Relaxed structures: MgZnSe2

In MgZnSe2, one Zn atom in 7 was replaced by Li, Ga or In. All runs used one cell of 28 atoms, in which the atoms and the lattice relaxed.

Li substituting for Zn in MgZnSe2 (R-3m), 1 in 7, relaxed in r2SCAN (VASP):
{"group": "R-3", "cell": {"a": 10.097, "c": 18.728}, "sites": [["Li", "3a", 0, 0, 0], ["Mg", "3b", 0, 0, 0.5], ["Mg", "18f", 0.0461, 0.8095, 0.1661], ["Se", "6c", 0, 0, 0.253], ["Se", "18f", 0.0461, 0.8097, 0.4134], ["Se", "18f", 0.0466, 0.8026, 0.9173], ["Zn", "18f", 0.0513, 0.8092, 0.6671]]}

Li substituting for Zn in MgZnSe2 (R-3m), 1 in 7, relaxed in PBE (GPAW):
{"group": "R-3", "cell": {"a": 10.175, "c": 18.85}, "sites": [["Li", "3b", 0, 0, 0.5], ["Mg", "3a", 0, 0, 0], ["Mg", "18f", 0.0462, 0.2367, 0.6663], ["Se", "6c", 0, 0, 0.2467], ["Se", "18f", 0.0457, 0.2362, 0.9131], ["Se", "18f", 0.0464, 0.2441, 0.4173], ["Zn", "18f", 0.0511, 0.2421, 0.167]]}

Ga substituting for Zn in MgZnSe2 (R-3m), 1 in 7, relaxed in r2SCAN (VASP):
{"group": "R-3", "cell": {"a": 10.114, "c": 18.752}, "sites": [["Ga", "3a", 0, 0, 0], ["Mg", "3b", 0, 0, 0.5], ["Mg", "18f", 0.05, 0.8117, 0.1664], ["Se", "6c", 0, 0, 0.2533], ["Se", "18f", 0.0481, 0.8092, 0.9189], ["Se", "18f", 0.0484, 0.8098, 0.4144], ["Zn", "18f", 0.0443, 0.8093, 0.6662]]}

Ga substituting for Zn in MgZnSe2 (R-3m), 1 in 7, relaxed in PBE (GPAW):
{"group": "R-3", "cell": {"a": 10.193, "c": 18.899}, "sites": [["Ga", "3b", 0, 0, 0.5], ["Mg", "3a", 0, 0, 0], ["Mg", "18f", 0.0503, 0.2383, 0.6663], ["Se", "6c", 0, 0, 0.2465], ["Se", "18f", 0.0481, 0.2389, 0.419], ["Se", "18f", 0.0484, 0.2387, 0.9142], ["Zn", "18f", 0.0447, 0.2351, 0.1663]]}

In substituting for Zn in MgZnSe2 (R-3m), 1 in 7, relaxed in r2SCAN (VASP):
{"group": "R-3", "cell": {"a": 10.17, "c": 18.846}, "sites": [["In", "3a", 0, 0, 0], ["Mg", "3b", 0, 0, 0.5], ["Mg", "18f", 0.0533, 0.8137, 0.1659], ["Se", "6c", 0, 0, 0.252], ["Se", "18f", 0.0462, 0.8089, 0.4138], ["Se", "18f", 0.0497, 0.8045, 0.9168], ["Zn", "18f", 0.043, 0.8113, 0.6666]]}

In substituting for Zn in MgZnSe2 (R-3m), 1 in 7, relaxed in PBE (GPAW):
{"group": "R-3", "cell": {"a": 10.248, "c": 18.988}, "sites": [["In", "3b", 0, 0, 0.5], ["Mg", "3a", 0, 0, 0], ["Mg", "18f", 0.0538, 0.239, 0.6658], ["Se", "6c", 0, 0, 0.2476], ["Se", "18f", 0.0459, 0.2372, 0.9137], ["Se", "18f", 0.0501, 0.2457, 0.417], ["Zn", "18f", 0.0415, 0.2317, 0.1663]]}
